Relaxed structures: Hf2VSe6

Sheets with different numbers of layers were taken from layered Hf2VSe6, stacked as in the bulk. Each sheet stands free in vacuum, and its atoms and in-plane lattice relaxed.

Hf2VSe6 (C2/m), spin-polarized, relaxed in PBE+D3(BJ) (VASP):
{"group": "C2/m", "cell": {"a": 13.578, "b": 3.595, "c": 8.656, "beta": 106.71}, "sites": [["Hf", "4i", 0.1626, 0.5, 0.3264], ["Se", "4i", 0.0177, 0, 0.3016], ["Se", "4i", 0.135, 0.5, 0.0141], ["Se", "4i", 0.1893, 0.5, 0.6456], ["V", "2a", 0, 0, 0]]}

A sheet of Hf2VSe6 (C2/m), 1 layer, spin-polarized, relaxed in PBE+D3(BJ) (VASP):
9
Lattice="9.5217 0.0001 0 -0.6802 3.5341 0 0 0 16.2177" pbc="T T F"
Se 4.078 0.785 6.485
Se 6.892 3.159 6.503
Se 0.568 1.942 6.565
V 0 0 8.109
Hf 6.187 1.191 8.111
Hf 2.654 2.343 8.107
Se 1.949 0.375 9.715
Se 8.274 1.592 9.653
Se 4.764 2.749 9.732
